Relaxed structures: NiGe

Films of NiGe with (100) faces were cut to different thicknesses. Each has the bulk's composition, and bare surfaces. The in-plane lattice was held at the bulk's, and all atoms relaxed.

The (100) surface of NiGe (Pnma), 5.3 Å film, relaxed in LDA:
8
Lattice="3.4275 0 0 0 5.6769 0 0 0 17.6333" pbc="T T F"
Ge 2.571 4.028 6.502
Ni 2.571 0.59 7.634
Ni 0.857 4.6 7.866
Ge 0.857 2.137 8.006
Ge 2.571 4.975 9.628
Ni 2.571 1.762 9.767
Ni 0.857 3.428 9.999
Ge 0.857 1.189 11.131
